Relaxed structures: Ni3In2Bi2

Films of Ni3In2Bi2 were cut with (001), (010) or (110) faces. Each has the bulk's composition, and bare surfaces. Indices refer to the conventional cell of the ordered crystal (C2/m). The in-plane lattice was held at the bulk's, and all atoms relaxed.

The (001) surface of Ni3In2Bi2 (C2/m), 10.5 Å film, relaxed in PBE:
14
Lattice="4.1793 0 0 -2.0896 6.4478 0 0 0 21.6648" pbc="T T F"
In 0 4.09 6.723
Ni 2.09 2.524 6.926
Bi 0 0.851 7.1
Ni 2.09 4.861 8.045
Bi 2.09 2.491 9.544
In 0 5.544 9.491
Ni 0 0.722 9.857
Ni 2.09 0.425 11.808
Bi 2.09 5.104 12.121
In 0 2.05 12.174
Ni 2.09 2.734 13.62
Bi 2.09 0.296 14.564
Ni 2.09 5.07 14.739
In 0 3.504 14.942

The (010) surface of Ni3In2Bi2 (C2/m), 10.4 Å film, relaxed in PBE:
35
Lattice="12.2987 0.0002 0 -0.6303 5.4904 0 0 0 21.3586" pbc="T T F"
Bi 4.091 0.826 6.407
Bi 7.577 4.665 6.407
In 11.102 1.238 6.507
In 0.566 4.253 6.507
Ni 8.539 2.099 6.729
Ni 5.834 2.745 6.711
Ni 3.129 3.391 6.729
Ni 0 0 8.542
Ni 9.411 0.456 8.569
Bi 1.752 2.014 8.571
Bi 9.917 3.476 8.571
Ni 2.257 5.034 8.569
In 6.91 1.491 8.654
In 4.759 3.999 8.654
Bi 4.066 0.809 10.679
In 11.093 1.025 10.679
Ni 8.665 2.106 10.679
Ni 5.834 2.745 10.679
Ni 3.003 3.384 10.679
In 0.576 4.466 10.679
Bi 7.603 4.682 10.679
In 6.91 1.491 12.705
In 4.759 3.999 12.705
Ni 0 0 12.817
Ni 9.411 0.456 12.79
Bi 1.752 2.014 12.788
Bi 9.917 3.476 12.788
Ni 2.257 5.034 12.79
Ni 8.539 2.099 14.63
Ni 5.834 2.745 14.648
Ni 3.129 3.391 14.63
In 11.102 1.238 14.852
In 0.566 4.253 14.852
Bi 4.091 0.826 14.951
Bi 7.577 4.665 14.951
